SnHfSi2O8 (P2/m)

This crystal was built from SnGeSi2O8 (P2/m; itself made from SnO2 by substitution) by replacing Ge by Hf.

How was it computed?
r2SCAN: meta-GGA DFT (our DFT code), gave the structure
HSE06: hybrid DFT (our DFT code), at the r2SCAN geometry
PBEsol: plane-wave DFT (our DFT code), relaxed for itself

Computing times, on virtual CPUs of a shared AMD EPYC server
Method | k-points | One run
r2SCAN (our DFT code) | 6×8×3 | 59 s on 1 CPU
PBEsol (our DFT code) | 6×8×3 | 32 s on 1 CPU
r2SCAN+rVV10 (our DFT code) | 6×8×3 | 25 s on 1 CPU
HSE06 (our DFT code) | 3×5×2 | 44 s on 1 CPU
PBE0 (VASP) | 3×5×2 | not given
HSE06+BSE (VASP) | 7×11×4 | not given
One run is the wall time to compute the 12-atom cell from scratch, at fixed geometry with those k-points, plus any analysis of its bands, orbitals and charges, which differs between methods. The time of a method with +BSE in its name includes its semilocal bands and screening, but not the run whose gap it borrows.

Where are the atoms?
{"space_group": "P2/m (No. 10)", "abc_angstrom": [4.511, 2.948, 9.02], "angles": [90, 91.61, 90], "sites": [["O", "2n", 0.2176, 0.5, 0.6097], ["O", "2n", 0.2235, 0.5, 0.1117], ["O", "2m", 0.6786, 0, 0.1636], ["O", "2m", 0.3234, 0, 0.3417], ["Si", "2n", 0.5006, 0.5, 0.2527], ["Hf", "1a", 0, 0, 0], ["Sn", "1c", 0, 0, 0.5]]}

Hf has 6 O at 2.04 to 2.10 Å; Si has 6 O at 1.75 to 1.87 Å; Sn has 6 O at 2.02 to 2.07 Å.

What does the calculation predict?
Property | r2SCAN | HSE06 | PBEsol
Band gap (eV) | 2.68 | 3.81 | 1.99
Formation energy (eV/atom) | −2.683 | n/a | −2.554
Volume per atom (Å³) | 9.99 | n/a | 10.04
Mean static permittivity | n/a | n/a | 17.8
Bulk modulus (GPa) | n/a | n/a | 248
Harmonic-mean electron mass (m_e) | 0.591 | n/a | 0.505

In r2SCAN the gap is direct; the valence edge is mainly O p. Excitons were added by the Bethe-Salpeter equation (HSE06+BSE, in VASP), on r2SCAN bands moved rigidly to the gap of HSE06. In tests, such excitons' binding energies lay 10 to 90% above those of published calculations. The ions are held still. In a polar crystal their screening weakens the real binding, at times severalfold if it is well under 1 eV. The equation's k-mesh and limited bands can put its refractive index 5% off, or 10% near the absorption edge. HSE06's gap is often 1 to 3 eV too narrow in a wide-gap crystal, and about 1 eV in a thin film, which puts the excitons too low by as much, and an index up to 15% too high. In HSE06+BSE, the lowest direct exciton's binding energy is 0.53 eV and the mean refractive index at 589 nm is 1.95. The binding energy counts from the smallest direct gap, and that exciton is dark or weak.

What is known of its stability?
At 0 K, PBEsol finds it unstable, with imaginary vibration at the zone centre (down to 27i cm⁻¹), though PBEsol in the program VASP finds no imaginary vibration at the zone centre.